Relaxed structures: C

Sheets with different numbers of (0001) layers were taken from layered C, stacked as in the bulk. Each sheet stands free in vacuum, and its atoms and in-plane lattice relaxed.

C (P6/mmm), relaxed in r2SCAN+rVV10 (VASP):
{"group": "P6/mmm", "cell": {"a": 2.457, "c": 3.544}, "sites": [["C", "2c", "1/3", "2/3", 0]]}

C (P6/mmm), relaxed in rev-vdW-DF2 (VASP):
{"group": "P6/mmm", "cell": {"a": 2.465, "c": 3.534}, "sites": [["C", "2c", "1/3", "2/3", 0]]}

A sheet of C (P6/mmm), 1 layer, relaxed in r2SCAN+rVV10 (VASP):
2
Lattice="2.4575 0 0 -1.2287 2.1282 0 0 0 13" pbc="T T F"
C 1.229 0.709 6.5
C 0 1.419 6.5

A sheet of C (P6/mmm), 1 layer, relaxed in rev-vdW-DF2 (VASP):
2
Lattice="2.4653 0 0 -1.2326 2.135 0 0 0 13" pbc="T T F"
C 1.233 0.712 6.5
C 0 1.423 6.5

A sheet of C (P6/mmm), 2 layers, relaxed in r2SCAN+rVV10 (VASP):
4
Lattice="2.4573 0 0 -1.2286 2.1281 0 0 0 16.5358" pbc="T T F"
C 1.229 0.709 6.467
C 0 1.419 6.467
C 1.229 0.709 10.069
C 0 1.419 10.069

A sheet of C (P6/mmm), 2 layers, relaxed in rev-vdW-DF2 (VASP):
4
Lattice="2.4653 0 0 -1.2327 2.1351 0 0 0 16.5358" pbc="T T F"
C 1.233 0.712 6.486
C 0 1.423 6.486
C 1.233 0.712 10.05
C 0 1.423 10.05

A sheet of C (P6/mmm), 4 layers, relaxed in r2SCAN+rVV10 (VASP):
8
Lattice="2.4572 0 0 -1.2286 2.128 0 0 0 23.6075" pbc="T T F"
C 1.229 0.709 6.452
C 0 1.419 6.452
C 1.229 0.709 10.025
C 0 1.419 10.025
C 1.229 0.709 13.583
C 0 1.419 13.583
C 1.229 0.709 17.155
C 0 1.419 17.155

A sheet of C (P6/mmm), 4 layers, relaxed in rev-vdW-DF2 (VASP):
8
Lattice="2.4653 0 0 -1.2326 2.135 0 0 0 23.6075" pbc="T T F"
C 1.233 0.712 6.475
C 0 1.423 6.475
C 1.233 0.712 10.031
C 0 1.423 10.031
C 1.233 0.712 13.577
C 0 1.423 13.577
C 1.233 0.712 17.133
C 0 1.423 17.133
